Relaxed structures: Ta3Sb4

In Ta3Sb4, every Sb atom was replaced by As or Bi. Each began in the structure of Ta3Sb4, and the atoms and the lattice relaxed within its symmetry.

Ta3As4 (I4/mmm), relaxed in PBEsol (VASP):
{"group": "I4/mmm", "cell": {"a": 3.37, "c": 20.465}, "sites": [["As", "4e", 0, 0, 0.1533], ["As", "4e", 0, 0, 0.4322], ["Ta", "2a", 0, 0, 0], ["Ta", "4e", 0, 0, 0.2964]]}

Ta3Bi4 (I4/mmm), unstable to distortion according to a learned potential, relaxed in PBEsol (VASP):
{"group": "I4/mmm", "cell": {"a": 3.42, "c": 29.956}, "sites": [["Bi", "4e", 0, 0, 0.1662], ["Bi", "4e", 0, 0, 0.4384], ["Ta", "2a", 0, 0, 0], ["Ta", "4e", 0, 0, 0.2728]]}

Ta3Bi4 (I4/mmm), held on the lattice of Ta3Sb4, relaxed in r2SCAN (VASP):
{"group": "I4/mmm", "cell": {"a": 3.609, "c": 22.397}, "sites": [["Bi", "4e", 0, 0, 0.1562], ["Bi", "4e", 0, 0, 0.4319], ["Ta", "2a", 0, 0, 0], ["Ta", "4e", 0, 0, 0.2867]]}

Ta3Bi4 (I4/mmm), held on the lattice of Ta3Sb4, relaxed in PBEsol (VASP):
{"group": "I4/mmm", "cell": {"a": 3.584, "c": 22.186}, "sites": [["Bi", "4e", 0, 0, 0.1555], ["Bi", "4e", 0, 0, 0.4316], ["Ta", "2a", 0, 0, 0], ["Ta", "4e", 0, 0, 0.2867]]}
